Relaxed structures: CrFe2Ni5

In CrFe2Ni5, a fraction x of the Fe atoms was replaced by Mn. Every composition used one cell of 8 atoms with 2 of these sites, and the atoms and the lattice relaxed.

CrMnFeNi5 (Immm), spin-polarized, relaxed in SOGGA (VASP) (doubtful):
{"group": "Immm", "cell": {"a": 4.907, "b": 4.918, "c": 7.124}, "sites": [["Cr", "2a", 0, 0, 0], ["Fe", "2d", 0, 0.5, 0], ["Mn", "2b", 0, 0.5, 0.5], ["Ni", "2c", 0, 0, 0.5], ["Ni", "8k", 0.25, 0.25, 0.25]]}
